Monoclinic AgSnBi from first principles

This crystal was derived from InSnBi (Cm) by replacing In by Ag.

Method
We optimised the atoms and lattice with plane-wave PBEsol in VASP, keeping the symmetry. We then ran the hybrid HSE06 (VASP) on the result. For comparison we relaxed it with the machine-learned potential PET-OMat-S.

Computing times, on virtual CPUs of a shared Intel Xeon server
Method | k-points | One run
PBEsol (VASP) | 10×10×6 | not given
r2SCAN (GPAW) | 10×10×6 | 8.6 min on 4 CPUs
OFR2 (VASP) | 10×10×6 | not given
HSE06 (VASP) | 8×8×6 | not given
PET-OMat-S | n/a | under 1 s on 1 CPU
One run is the wall time to compute the 3-atom cell from scratch, at fixed geometry with those k-points, plus any analysis of its bands, orbitals and charges, which differs between methods. HSE06 (VASP) takes its exact exchange from every second k-point along each axis.

The cell's proportions changed by 70% as it relaxed. The Fermi velocity is from interpolated bands, which at times puts it 10 to 20% too low. HSE06 tends to make a metal's bands too wide and its moments too large, so a GGA is often nearer to measurement. The density of states is a broadened average over interpolated bands, and can be 20% or more from the value at the Fermi level itself.

Structure
The crystal is monoclinic (Cm). Its primitive cell in fractional coordinates:
a, b, c = 4.849, 4.849, 4.874 Å; α, β, γ = 120.68°, 120.68°, 59.18°
Ag 0.9985 0.9985 0.9927
Sn 0.7506 0.7506 0.2435
Bi 0.2445 0.2445 0.7412

Properties
Formation energy (eV/atom): PBEsol gives 0.028, PET-OMat-S gives 0.055
Volume per atom (Å³): PBEsol gives 26.57, PET-OMat-S gives 28.06
Density of states at E_F (states/eV per atom): PBEsol gives 0.32, HSE06 gives 0.22
Mean Fermi velocity (10⁵ m/s): PBEsol gives 6.0, HSE06 gives 6.5

It has no band gap in PBEsol. It has none in HSE06 either.

Stability
At 0 K, PET-OMat-S finds almost no stiffness against one strain. In PBEsol it is unstable against its elements.